Relaxed structures: TiMo

Films of TiMo with (010) faces were cut to different thicknesses. Each has the bulk's composition, and bare surfaces. The in-plane lattice was held at the bulk's, and all atoms relaxed.

The (010) surface of TiMo (Pmmn), 4.7 Å film, relaxed in r2SCAN:
12
Lattice="9.0171 0 0 0 4.4817 0 0 0 16.2033" pbc="T T F"
Ti 5.637 0 6.606
Ti 3.345 2.241 6.6
Mo 1.284 0 6.788
Mo 7.774 2.241 6.859
Ti 3.368 0 8.102
Ti 7.88 0 8.102
Mo 1.174 2.241 8.102
Mo 5.523 2.241 8.102
Mo 7.774 2.241 9.344
Mo 1.284 0 9.415
Ti 5.637 0 9.597
Ti 3.345 2.241 9.603

The (010) surface of TiMo (Pmmn), 4.7 Å film, relaxed in PBEsol:
12
Lattice="8.9419 0 0 0 4.4319 0 0 0 16.2033" pbc="T T F"
Ti 5.6 0 6.618
Ti 3.315 2.216 6.614
Mo 1.246 0 6.78
Mo 7.724 2.216 6.833
Ti 3.331 0 8.102
Ti 7.817 0 8.102
Mo 1.159 2.216 8.102
Mo 5.495 2.216 8.102
Mo 1.246 0 9.424
Mo 7.724 2.216 9.37
Ti 5.6 0 9.585
Ti 3.315 2.216 9.589

The (010) surface of TiMo (Pmmn), 11.0 Å film, relaxed in r2SCAN:
28
Lattice="9.0171 0 0 0 4.4817 0 0 0 22.4889" pbc="T T F"
Ti 3.367 2.241 6.537
Ti 5.7 0 6.572
Mo 1.259 0 6.716
Mo 7.727 2.241 6.744
Ti 3.284 0 8.002
Ti 7.953 0 8.087
Mo 1.101 2.241 8.09
Mo 5.648 2.241 8.053
Ti 3.413 2.241 9.611
Mo 1.167 0 9.682
Ti 5.557 0 9.653
Mo 7.877 2.241 9.673
Mo 3.282 0 11.244
Mo 7.911 0 11.244
Ti 1.089 2.241 11.244
Ti 5.774 2.241 11.244
Mo 1.167 0 12.807
Ti 5.557 0 12.836
Mo 7.877 2.241 12.816
Ti 3.413 2.241 12.878
Ti 7.953 0 14.402
Mo 1.101 2.241 14.399
Mo 5.648 2.241 14.436
Ti 3.284 0 14.487
Mo 7.727 2.241 15.745
Mo 1.259 0 15.773
Ti 5.7 0 15.917
Ti 3.367 2.241 15.951

The (010) surface of TiMo (Pmmn), 11.0 Å film, relaxed in PBEsol:
28
Lattice="8.9419 0 0 0 4.4319 0 0 0 22.4889" pbc="T T F"
Ti 5.659 0 6.6
Ti 3.325 2.216 6.557
Mo 1.25 0 6.743
Mo 7.716 2.216 6.779
Ti 3.274 0 8.027
Ti 7.88 0 8.121
Mo 1.087 2.216 8.115
Mo 5.597 2.216 8.064
Ti 5.511 0 9.641
Ti 3.371 2.216 9.615
Mo 1.153 0 9.695
Mo 7.8 2.216 9.69
Mo 3.274 0 11.244
Mo 7.829 0 11.244
Ti 1.081 2.216 11.244
Ti 5.676 2.216 11.244
Mo 1.153 0 12.794
Ti 5.511 0 12.848
Mo 7.8 2.216 12.799
Ti 3.371 2.216 12.873
Ti 7.88 0 14.368
Mo 1.087 2.216 14.374
Mo 5.597 2.216 14.425
Ti 3.274 0 14.462
Mo 1.25 0 15.746
Mo 7.716 2.216 15.71
Ti 5.659 0 15.889
Ti 3.325 2.216 15.932

The (010) surface of TiMo (Pmmn), 14.1 Å film, relaxed in r2SCAN:
36
Lattice="9.0171 0 0 0 4.4817 0 0 0 25.6317" pbc="T T F"
Ti 3.363 2.241 6.532
Ti 5.69 0 6.565
Mo 1.264 0 6.715
Mo 7.748 2.241 6.725
Ti 3.29 0 8.004
Mo 5.656 2.241 8.03
Ti 7.949 0 8.072
Mo 1.102 2.241 8.086
Ti 5.56 0 9.629
Ti 3.414 2.241 9.625
Mo 7.894 2.241 9.65
Mo 1.167 0 9.66
Mo 3.286 0 11.234
Ti 5.811 2.241 11.221
Mo 7.926 0 11.262
Ti 1.073 2.241 11.265
Mo 1.151 0 12.807
Ti 5.568 0 12.808
Ti 3.449 2.241 12.824
Mo 7.866 2.241 12.825
Ti 3.206 0 14.411
Ti 7.944 0 14.366
Mo 1.091 2.241 14.37
Mo 5.731 2.241 14.397
Mo 1.123 0 15.982
Ti 5.603 0 16.007
Ti 3.457 2.241 16.003
Mo 7.85 2.241 15.972
Mo 7.915 0 17.546
Mo 3.361 0 17.602
Ti 1.068 2.241 17.559
Ti 5.727 2.241 17.628
Mo 1.269 0 18.907
Mo 7.753 2.241 18.917
Ti 5.654 0 19.1
Ti 3.327 2.241 19.067

The (010) surface of TiMo (Pmmn), 14.1 Å film, relaxed in PBEsol:
36
Lattice="8.9419 0 0 0 4.4319 0 0 0 25.6317" pbc="T T F"
Ti 5.651 0 6.606
Ti 3.325 2.216 6.572
Mo 1.239 0 6.758
Mo 7.734 2.216 6.774
Ti 3.279 0 8.037
Ti 7.878 0 8.118
Mo 1.096 2.216 8.127
Mo 5.606 2.216 8.055
Ti 5.519 0 9.634
Ti 3.384 2.216 9.641
Mo 1.157 0 9.689
Mo 7.821 2.216 9.676
Ti 5.734 2.216 11.237
Mo 3.277 0 11.251
Mo 7.855 0 11.277
Ti 1.071 2.216 11.277
Mo 1.144 0 12.81
Ti 5.526 0 12.81
Ti 3.416 2.216 12.821
Mo 7.798 2.216 12.821
Ti 3.208 0 14.395
Ti 7.871 0 14.355
Mo 1.087 2.216 14.355
Mo 5.665 2.216 14.381
Mo 7.784 2.216 15.943
Mo 1.12 0 15.956
Ti 5.558 0 15.991
Ti 3.422 2.216 15.997
Mo 7.846 0 17.505
Ti 1.064 2.216 17.514
Mo 3.335 0 17.576
Ti 5.663 2.216 17.595
Mo 1.208 0 18.858
Mo 7.703 2.216 18.874
Ti 3.291 2.216 19.026
Ti 5.617 0 19.06
